Relaxed structures: SrCaIrPtSn4

Biaxial strain was applied to SrCaIrPtSn4 in the (001) plane. Positive strain is tensile. Indices refer to the conventional cell of the ordered crystal (Amm2). The atoms and the rest of the lattice relaxed, so that the only stress is the imposed one.

SrCaIrPtSn4 (Amm2), relaxed in HISS:
{"group": "Amm2", "cell": {"a": 7.59, "b": 4.359, "c": 11.211}, "sites": [["Ca", "2a", 0, 0, 0.9988], ["Ir", "2a", 0, 0, 0.2734], ["Pt", "2b", 0.5, 0, 0.8509], ["Sn", "4c", 0.1974, 0, 0.7137], ["Sn", "4c", 0.2924, 0, 0.4151], ["Sr", "2b", 0.5, 0, 0.1277]]}

SrCaIrPtSn4 (Amm2), -1% biaxial strain in the (001) plane, relaxed in r2SCAN:
{"group": "Amm2", "cell": {"a": 7.569, "b": 4.329, "c": 11.423}, "sites": [["Ca", "2a", 0, 0, 0.0001], ["Ir", "2a", 0, 0, 0.2735], ["Pt", "2b", 0.5, 0, 0.8514], ["Sn", "4c", 0.1984, 0, 0.7127], ["Sn", "4c", 0.2906, 0, 0.4156], ["Sr", "2b", 0.5, 0, 0.1267]]}

SrCaIrPtSn4 (Amm2), -1% biaxial strain in the (001) plane, relaxed in PBEsol:
{"group": "Amm2", "cell": {"a": 7.517, "b": 4.314, "c": 11.222}, "sites": [["Ca", "2a", 0, 0, 0.998], ["Ir", "2a", 0, 0, 0.273], ["Pt", "2b", 0.5, 0, 0.8522], ["Sn", "4c", 0.1993, 0, 0.7101], ["Sn", "4c", 0.2905, 0, 0.4182], ["Sr", "2b", 0.5, 0, 0.1288]]}

SrCaIrPtSn4 (Amm2), -1% biaxial strain in the (001) plane, relaxed in HSE06:
{"group": "Amm2", "cell": {"a": 7.525, "b": 4.342, "c": 11.327}, "sites": [["Ca", "2a", 0, 0, 0.999], ["Ir", "2a", 0, 0, 0.2725], ["Pt", "2b", 0.5, 0, 0.8521], ["Sn", "4c", 0.1987, 0, 0.7129], ["Sn", "4c", 0.2914, 0, 0.4157], ["Sr", "2b", 0.5, 0, 0.1276]]}

SrCaIrPtSn4 (Amm2), -1% biaxial strain in the (001) plane, relaxed in HISS:
{"group": "Amm2", "cell": {"a": 7.51, "b": 4.318, "c": 11.291}, "sites": [["Ca", "2a", 0, 0, 0.9994], ["Ir", "2a", 0, 0, 0.273], ["Pt", "2b", 0.5, 0, 0.8515], ["Sn", "4c", 0.1985, 0, 0.7135], ["Sn", "4c", 0.2918, 0, 0.4152], ["Sr", "2b", 0.5, 0, 0.1271]]}

SrCaIrPtSn4 (Amm2), -0.5% biaxial strain in the (001) plane, relaxed in r2SCAN:
{"group": "Amm2", "cell": {"a": 7.608, "b": 4.351, "c": 11.363}, "sites": [["Ca", "2a", 0, 0, 0.9995], ["Ir", "2a", 0, 0, 0.2737], ["Pt", "2b", 0.5, 0, 0.8512], ["Sn", "4c", 0.1978, 0, 0.7127], ["Sn", "4c", 0.291, 0, 0.4157], ["Sr", "2b", 0.5, 0, 0.1272]]}

SrCaIrPtSn4 (Amm2), -0.5% biaxial strain in the (001) plane, relaxed in PBEsol:
{"group": "Amm2", "cell": {"a": 7.555, "b": 4.336, "c": 11.169}, "sites": [["Ca", "2a", 0, 0, 0.9974], ["Ir", "2a", 0, 0, 0.2731], ["Pt", "2b", 0.5, 0, 0.852], ["Sn", "4c", 0.1987, 0, 0.7102], ["Sn", "4c", 0.2909, 0, 0.4181], ["Sr", "2b", 0.5, 0, 0.1293]]}

SrCaIrPtSn4 (Amm2), -0.5% biaxial strain in the (001) plane, relaxed in HSE06:
{"group": "Amm2", "cell": {"a": 7.563, "b": 4.364, "c": 11.286}, "sites": [["Ca", "2a", 0, 0, 0.9986], ["Ir", "2a", 0, 0, 0.2727], ["Pt", "2b", 0.5, 0, 0.8518], ["Sn", "4c", 0.1982, 0, 0.713], ["Sn", "4c", 0.2916, 0, 0.4157], ["Sr", "2b", 0.5, 0, 0.1279]]}

SrCaIrPtSn4 (Amm2), -0.5% biaxial strain in the (001) plane, relaxed in HISS:
{"group": "Amm2", "cell": {"a": 7.548, "b": 4.339, "c": 11.25}, "sites": [["Ca", "2a", 0, 0, 0.9991], ["Ir", "2a", 0, 0, 0.2731], ["Pt", "2b", 0.5, 0, 0.8513], ["Sn", "4c", 0.1979, 0, 0.7136], ["Sn", "4c", 0.292, 0, 0.4152], ["Sr", "2b", 0.5, 0, 0.1275]]}

SrCaIrPtSn4 (Amm2), +0.5% biaxial strain in the (001) plane, relaxed in r2SCAN:
{"group": "Amm2", "cell": {"a": 7.684, "b": 4.395, "c": 11.255}, "sites": [["Ca", "2a", 0, 0, 0.9986], ["Ir", "2a", 0, 0, 0.274], ["Pt", "2b", 0.5, 0, 0.8507], ["Sn", "4c", 0.1967, 0, 0.7128], ["Sn", "4c", 0.2915, 0, 0.4157], ["Sr", "2b", 0.5, 0, 0.1281]]}

SrCaIrPtSn4 (Amm2), +0.5% biaxial strain in the (001) plane, relaxed in PBEsol:
{"group": "Amm2", "cell": {"a": 7.631, "b": 4.379, "c": 11.071}, "sites": [["Ca", "2a", 0, 0, 0.9966], ["Ir", "2a", 0, 0, 0.2734], ["Pt", "2b", 0.5, 0, 0.8515], ["Sn", "4c", 0.1976, 0, 0.7105], ["Sn", "4c", 0.2915, 0, 0.418], ["Sr", "2b", 0.5, 0, 0.1301]]}

SrCaIrPtSn4 (Amm2), +0.5% biaxial strain in the (001) plane, relaxed in HSE06:
{"group": "Amm2", "cell": {"a": 7.639, "b": 4.408, "c": 11.209}, "sites": [["Ca", "2a", 0, 0, 0.9982], ["Ir", "2a", 0, 0, 0.273], ["Pt", "2b", 0.5, 0, 0.8513], ["Sn", "4c", 0.1972, 0, 0.7132], ["Sn", "4c", 0.2921, 0, 0.4156], ["Sr", "2b", 0.5, 0, 0.1285]]}

SrCaIrPtSn4 (Amm2), +0.5% biaxial strain in the (001) plane, relaxed in HISS:
{"group": "Amm2", "cell": {"a": 7.624, "b": 4.383, "c": 11.172}, "sites": [["Ca", "2a", 0, 0, 0.9985], ["Ir", "2a", 0, 0, 0.2735], ["Pt", "2b", 0.5, 0, 0.8507], ["Sn", "4c", 0.1969, 0, 0.7138], ["Sn", "4c", 0.2925, 0, 0.4151], ["Sr", "2b", 0.5, 0, 0.1281]]}

SrCaIrPtSn4 (Amm2), +1% biaxial strain in the (001) plane, relaxed in r2SCAN:
{"group": "Amm2", "cell": {"a": 7.722, "b": 4.416, "c": 11.205}, "sites": [["Ca", "2a", 0, 0, 0.9983], ["Ir", "2a", 0, 0, 0.2741], ["Pt", "2b", 0.5, 0, 0.8504], ["Sn", "4c", 0.1963, 0, 0.7129], ["Sn", "4c", 0.2917, 0, 0.4157], ["Sr", "2b", 0.5, 0, 0.1284]]}

SrCaIrPtSn4 (Amm2), +1% biaxial strain in the (001) plane, relaxed in PBEsol:
{"group": "Amm2", "cell": {"a": 7.669, "b": 4.401, "c": 11.026}, "sites": [["Ca", "2a", 0, 0, 0.9964], ["Ir", "2a", 0, 0, 0.2735], ["Pt", "2b", 0.5, 0, 0.8512], ["Sn", "4c", 0.1971, 0, 0.7106], ["Sn", "4c", 0.2918, 0, 0.4179], ["Sr", "2b", 0.5, 0, 0.1304]]}

SrCaIrPtSn4 (Amm2), +1% biaxial strain in the (001) plane, relaxed in HSE06:
{"group": "Amm2", "cell": {"a": 7.677, "b": 4.429, "c": 11.171}, "sites": [["Ca", "2a", 0, 0, 0.998], ["Ir", "2a", 0, 0, 0.2732], ["Pt", "2b", 0.5, 0, 0.8509], ["Sn", "4c", 0.1966, 0, 0.7133], ["Sn", "4c", 0.2923, 0, 0.4155], ["Sr", "2b", 0.5, 0, 0.1287]]}

SrCaIrPtSn4 (Amm2), +1% biaxial strain in the (001) plane, relaxed in HISS:
{"group": "Amm2", "cell": {"a": 7.662, "b": 4.405, "c": 11.134}, "sites": [["Ca", "2a", 0, 0, 0.9984], ["Ir", "2a", 0, 0, 0.2736], ["Pt", "2b", 0.5, 0, 0.8504], ["Sn", "4c", 0.1964, 0, 0.7138], ["Sn", "4c", 0.2927, 0, 0.4151], ["Sr", "2b", 0.5, 0, 0.1283]]}

SrCaIrPtSn4 (Amm2), +1% biaxial strain in the (001) plane, other dimensions held, relaxed in r2SCAN:
{"group": "Amm2", "cell": {"a": 7.722, "b": 4.416, "c": 11.309}, "sites": [["Ca", "2a", 0, 0, 0.9991], ["Ir", "2a", 0, 0, 0.2741], ["Pt", "2b", 0.5, 0, 0.8504], ["Sn", "4c", 0.1963, 0, 0.7138], ["Sn", "4c", 0.2917, 0, 0.4148], ["Sr", "2b", 0.5, 0, 0.1277]]}

SrCaIrPtSn4 (Amm2), +1% biaxial strain in the (001) plane, other dimensions held, relaxed in PBEsol:
{"group": "Amm2", "cell": {"a": 7.669, "b": 4.401, "c": 11.119}, "sites": [["Ca", "2a", 0, 0, 0.9971], ["Ir", "2a", 0, 0, 0.2736], ["Pt", "2b", 0.5, 0, 0.8511], ["Sn", "4c", 0.1972, 0, 0.7114], ["Sn", "4c", 0.2917, 0, 0.4171], ["Sr", "2b", 0.5, 0, 0.1296]]}

SrCaIrPtSn4 (Amm2), +1% biaxial strain in the (001) plane, other dimensions held, relaxed in HSE06:
{"group": "Amm2", "cell": {"a": 7.677, "b": 4.429, "c": 11.249}, "sites": [["Ca", "2a", 0, 0, 0.9987], ["Ir", "2a", 0, 0, 0.2731], ["Pt", "2b", 0.5, 0, 0.851], ["Sn", "4c", 0.1967, 0, 0.7141], ["Sn", "4c", 0.2923, 0, 0.4147], ["Sr", "2b", 0.5, 0, 0.1281]]}

SrCaIrPtSn4 (Amm2), +1% biaxial strain in the (001) plane, other dimensions held, relaxed in HISS:
{"group": "Amm2", "cell": {"a": 7.662, "b": 4.405, "c": 11.211}, "sites": [["Ca", "2a", 0, 0, 0.999], ["Ir", "2a", 0, 0, 0.2736], ["Pt", "2b", 0.5, 0, 0.8504], ["Sn", "4c", 0.1964, 0, 0.7147], ["Sn", "4c", 0.2927, 0, 0.4142], ["Sr", "2b", 0.5, 0, 0.1277]]}
